Crystal record: Ho3Ru6Co2B6 (Fmmm)

The starting structure is that of La3Ru8B6 (Fmmm), with La replaced by Ho, and the Ru on one of its sites replaced by Co.

VASP relaxed the atoms and the lattice in PBE, with PBE PAW potentials (B, Co, Ru_pv, Ho_3), a 520 eV cutoff, Gaussian smearing of 0.1 eV and 6×6×6 k-points along the computed cell's own vectors. The spins are collinear and spin–orbit coupling is left out, so no moment has an orbital part. An atom's moment is the part within a sphere round it, so the atoms' moments needn't add up to the cell's.

Computing times, on virtual CPUs of a shared Intel Xeon server
Method | k-points | Work | Runs | Total CPU time
PBE (VASP) | 6×6×6 | 1 cell of 17 atoms, relaxed | 4 | 2.6 h
A total includes any relaxation, mostly from another method's geometry, and further runs for band edges, spin states, other properties or references, whose cells and meshes can differ.

The 4f electrons of Ho are frozen in the core, as in Ho³⁺, so no computed moment includes theirs. By Hund's rules the free ion has 10 μB, from spin and orbit together, and a crystal's field can lower that. The PBE formation energy is against the pure elements, each relaxed by the same method, and has no fitted corrections. In a test on known compounds, such values lay typically 0.05 eV per atom from measured enthalpies, and over 0.18 in one case of ten. It doesn't show whether the crystal is stable against other compounds.

Net spin moment of the 17-atom cell, without the 4f electrons of Ho: PBE gives 0.00 μB
Formation energy: PBE gives −0.492 eV/atom
Volume: PBE gives 12.85 Å³ per atom

In PBE the state given has no atom with a moment of 0.1 μB or more, and no gap or one of under 0.1 eV. Its spins started with sizes of 2.5 μB on Co. The crystal was first relaxed from a start with parallel spins, and one other pattern of signs was then tried at that geometry. That ended with much the same moments as the first. An order that wasn't tried may lie lower. The relaxation kept the symmetry of the atoms and their starting spins. Any distortions of under 0.02 Å were then averaged out.

The crystal is orthorhombic, Fmmm (No. 69), with a = 5.326 Å, b = 9.632 Å, c = 17.037 Å. These and the sites are of the conventional cell, and the computed one has 17 atoms.

Element | Site | Position | Spin moment in PBE, without the 4f electrons of Ho (μB)
B | 8h | 0, 0.3344, 0 | 0.00
B | 16m | 0, 0.1591, 0.3221 | 0.00
Co | 8f | 1/4, 1/4, 1/4 | 0.00
Ru | 16j | 1/4, 1/4, 0.0899 | 0.00
Ru | 8i | 0, 0, 0.4101 | 0.00
Ho | 4a | 0, 0, 0 | 0.00
Ho | 8i | 0, 0, 0.1854 | 0.00